Relaxed structures: CuCr2Se4

In CuCr2Se4, one Cu atom in 4 was replaced by Ga or Bi. All runs used one cell of 28 atoms, in which the atoms and the lattice relaxed.

CuCr2Se4 (I41/amd), spin-polarized, relaxed in PBEsol (VASP):
{"group": "I4_1/amd", "origin": 2, "cell": {"a": 7.23, "c": 10.219}, "sites": [["Cr", "8c", 0, 0, 0], ["Cu", "4b", 0, 0.25, 0.375], ["Se", "16h", 0, 0.0148, 0.7572]]}

Ga substituting for Cu in CuCr2Se4 (I41/amd), 1 in 4, spin-polarized, relaxed in PBEsol (VASP):
{"group": "P-4m2", "cell": {"a": 7.283, "c": 10.291}, "sites": [["Cr", "4j", 0, 0.2491, 0.6199], ["Cr", "4k", 0.258, 0.5, 0.875], ["Cu", "1c", 0.5, 0.5, 0.5], ["Cu", "2g", 0, 0.5, 0.2505], ["Ga", "1a", 0, 0, 0], ["Se", "4j", 0, 0.2352, 0.3821], ["Se", "4j", 0, 0.271, 0.8638], ["Se", "4k", 0.234, 0.5, 0.6323], ["Se", "4k", 0.2651, 0.5, 0.1179]]}

Bi substituting for Cu in CuCr2Se4 (I41/amd), 1 in 4, spin-polarized, relaxed in PBEsol (VASP):
{"group": "P-4m2", "cell": {"a": 7.375, "c": 10.453}, "sites": [["Bi", "1a", 0, 0, 0], ["Cr", "4j", 0, 0.252, 0.6116], ["Cr", "4k", 0.2634, 0.5, 0.8693], ["Cu", "1c", 0.5, 0.5, 0.5], ["Cu", "2g", 0, 0.5, 0.2475], ["Se", "4j", 0, 0.232, 0.3781], ["Se", "4j", 0, 0.294, 0.8458], ["Se", "4k", 0.235, 0.5, 0.6269], ["Se", "4k", 0.263, 0.5, 0.1129]]}
